Relaxed structures: FeI2

In FeI2, one Fe atom in 8 was replaced by Al, Zn or Sb. All runs used one cell of 24 atoms, in which the atoms and the lattice relaxed.

Al substituting for Fe in FeI2 (P-3m1), 1 in 8, spin-polarized, relaxed in rev-vdW-DF2 (VASP):
{"group": "P-3m1", "cell": {"a": 7.962, "c": 13.237}, "sites": [["Al", "1a", 0, 0, 0], ["Fe", "1b", 0, 0, 0.5], ["Fe", "3e", 0, 0.5, 0], ["Fe", "3f", 0, 0.5, 0.5], ["I", "2d", "1/3", "2/3", 0.3773], ["I", "2d", "1/3", "2/3", 0.8791], ["I", "6i", 0.1653, 0.3305, 0.1207], ["I", "6i", 0.1669, 0.3337, 0.6214]]}

Zn substituting for Fe in FeI2 (P-3m1), 1 in 8, spin-polarized, relaxed in rev-vdW-DF2 (VASP):
{"group": "P-3m1", "cell": {"a": 7.968, "c": 13.238}, "sites": [["Fe", "1b", 0, 0, 0.5], ["Fe", "3e", 0, 0.5, 0], ["Fe", "3f", 0, 0.5, 0.5], ["I", "2d", "1/3", "2/3", 0.3786], ["I", "2d", "1/3", "2/3", 0.8776], ["I", "6i", 0.1666, 0.3332, 0.6217], ["I", "6i", 0.1688, 0.3375, 0.1217], ["Zn", "1a", 0, 0, 0]]}

Sb substituting for Fe in FeI2 (P-3m1), 1 in 8, spin-polarized, relaxed in rev-vdW-DF2 (VASP):
{"group": "P-3m1", "cell": {"a": 8.056, "c": 13.319}, "sites": [["Fe", "1b", 0, 0, 0.5], ["Fe", "3e", 0, 0.5, 0], ["Fe", "3f", 0, 0.5, 0.5], ["I", "2d", "1/3", "2/3", 0.3806], ["I", "2d", "1/3", "2/3", 0.8825], ["I", "6i", 0.1669, 0.3338, 0.6197], ["I", "6i", 0.175, 0.35, 0.1292], ["Sb", "1a", 0, 0, 0]]}
